Relaxed structures: Hg2ZnTe3

In Hg2ZnTe3, one Hg atom in 8 was replaced by In or Au. All runs used one cell of 24 atoms, in which the atoms and the lattice relaxed.

Hg2ZnTe3 (C2), relaxed in PBE (Quantum ESPRESSO):
{"group": "C2", "cell": {"a": 7.533, "b": 4.873, "c": 10.332, "beta": 94.08}, "sites": [["Hg", "4c", 0.1594, 0.1624, 0.1719], ["Te", "2a", 0, 0.5325, 0], ["Te", "4c", 0.2416, 0.2734, 0.6453], ["Zn", "2b", 0, 0.5959, 0.5]]}

In substituting for Hg in Hg2ZnTe3 (C2), 1 in 8, relaxed in PBE (Quantum ESPRESSO):
24
Lattice="7.5774 4.7641 0.241 -7.5291 4.6858 -0.162 0.2296 -4.6419 10.4227" pbc="T T T"
Te 0.037 2.107 0.055
Te 0.049 6.899 0.094
Te 3.827 4.513 0.154
Hg -1.084 4.018 1.771
Hg 2.591 6.413 1.77
In 2.165 1.195 1.974
Hg 6.343 3.938 2.036
Te -1.842 1.139 3.637
Te -5.563 3.427 3.612
Te 1.983 3.489 3.737
Te -1.842 5.897 3.669
Zn 0.156 2.044 5.21
Zn -3.603 4.414 5.198
Zn 3.945 4.392 5.344
Zn 0.063 6.653 5.361
Te -5.397 1.183 6.559
Te -1.658 -1.195 6.731
Te -1.577 3.559 6.704
Te 2.127 1.159 6.83
Hg -2.297 1.687 8.597
Hg 1.557 -0.802 8.703
Hg 5.079 1.672 8.766
Hg 1.511 4.128 8.82
Te -3.417 -0.143 10.346

Au substituting for Hg in Hg2ZnTe3 (C2), 1 in 8, relaxed in PBE (Quantum ESPRESSO):
24
Lattice="7.4761 4.8672 0.2354 -7.4334 4.7974 -0.1611 0.2308 -4.7521 10.2227" pbc="T T T"
Te -3.738 4.705 0.009
Te 0.044 7.046 0.077
Te 0.136 2.245 0.164
Te 3.776 4.636 0.16
Au 2.573 1.749 1.732
Hg -1.185 4.072 1.755
Hg 2.57 6.38 1.94
Hg 6.337 4.048 1.991
Te -5.575 3.515 3.472
Te -1.848 1.118 3.575
Te 1.912 3.534 3.617
Te -1.887 6.003 3.591
Zn -3.609 4.421 5.047
Zn 0.144 2.061 5.094
Zn 0.126 6.849 5.156
Zn 3.831 4.432 5.253
Te -5.351 1.141 6.501
Te -1.611 -1.251 6.592
Te -1.6 3.566 6.594
Te 2.107 1.171 6.686
Hg -2.323 1.631 8.406
Hg 1.441 -0.761 8.528
Hg 1.46 4.08 8.573
Hg 5.131 1.728 8.681
